Tetragonal Au2InSb from first principles

This crystal was modelled from Ag2InSb (P4/mmm; itself made from Ag3In by substitution) by replacing Ag by Au.

We optimised the atoms and lattice with plane-wave PBEsol in GPAW, keeping the symmetry. For comparison we relaxed it with the machine-learned potential PET-OMat-S and PBE (VASP).

Computing times, on virtual CPUs of a shared server
Method | k-points | One run
PBEsol (GPAW) | 8×8×8 | 2.3 min on 2 CPUs
PBE (VASP) | 8×8×8 | not given
r2SCAN (VASP) | 8×8×8 | not given
PET-OMat-S | n/a | under 1 s on 1 CPU
One run is the wall time to compute the 4-atom cell from scratch, at fixed geometry with those k-points, plus any analysis of its bands, orbitals and charges, which differs between methods.

The cell's proportions changed by 49% as it relaxed. A machine-learned potential finds that this structure, once disturbed, distorts and gains at least 134 meV per atom. The density of states is a broadened average over interpolated bands, and can be 20% or more from the value at the Fermi level itself. The Fermi velocity is from interpolated bands, which at times puts it 10 to 20% too low.

data_Au2InSb
_symmetry_space_group_name_H-M 'P4/mmm'
_symmetry_Int_Tables_number 123
_cell_length_a 5.052
_cell_length_b 5.052
_cell_length_c 3.266
_cell_angle_alpha 90
_cell_angle_beta 90
_cell_angle_gamma 90
loop_
_atom_site_label
_atom_site_fract_x
_atom_site_fract_y
_atom_site_fract_z
Au1 0 0.5 0.5
In1 0 0 0
Sb1 0.5 0.5 0

Formation energy (eV/atom): PBEsol gives 0.004, PET-OMat-S gives 0.008
Volume per atom (Å³): PBEsol gives 20.84, PET-OMat-S gives 22.02, PBE gives 22.08
Bulk modulus (GPa): PET-OMat-S gives 70
Density of states at E_F (states/eV per atom): PBEsol gives 0.37, PBE gives 0.36
Mean Fermi velocity (10⁵ m/s): PBEsol gives 8.7, PBE gives 8.9

It has no band gap in PBEsol. With 11×11×11 k-points in place of 8×8×8, PBEsol gives a density of states at E_F of 0.40 states/eV per atom.

At 0 K, PET-OMat-S finds it unstable, with imaginary vibration at the zone centre (down to 36i cm⁻¹).